Orthorhombic ScTaH2 from first principles

The starting structure is that of ZrH (P4_2/mmc), with Zr replaced by equal parts of Sc and Ta in one ordered arrangement.

We optimised the atoms and lattice with plane-wave PBEsol in VASP, keeping the symmetry. We then ran SCAN (GPAW) on the result. For comparison we relaxed it with the machine-learned potential PET-OMat-S.

Computing times, on virtual CPUs of a shared server
Method | k-points | One run
PBEsol (VASP) | 12×12×8 | not given
SCAN (GPAW) | 12×12×8 | 4.9 min on 2 CPUs
PET-OMat-S | n/a | under 1 s on 1 CPU
One run is the wall time to compute the 4-atom cell from scratch, at fixed geometry with those k-points, plus any analysis of its bands, orbitals and charges, which differs between methods.

The density of states is a broadened average over interpolated bands, and can be 20% or more from the value at the Fermi level itself. The Fermi velocity is from interpolated bands, which at times puts it 10 to 20% too low.

Property | PBEsol | PET-OMat-S | SCAN
Formation energy (eV/atom) | −0.343 | −0.277 | n/a
Volume per atom (Å³) | 11.16 | 11.45 | n/a
Density of states at E_F (states/eV per atom) | 0.38 | n/a | 0.31
Highest phonon at Γ (cm⁻¹) | 1485 | 1487 | n/a
Mean Fermi velocity (10⁵ m/s) | 3.5 | n/a | 4.0

It has no band gap in PBEsol, and the states at the Fermi level are mainly Sc d and Ta d.

At 0 K, PBEsol finds no imaginary vibration at the zone centre, though PET-OMat-S finds almost no stiffness against one strain.

{"space_group": "Pmmm (No. 47)", "abc_angstrom": [3.021, 3.024, 4.889], "angles": [90, 90, 90], "sites": [["H", "2t", 0.5, 0.5, 0.2638], ["Sc", "1b", 0.5, 0, 0], ["Ta", "1g", 0, 0.5, 0.5]]}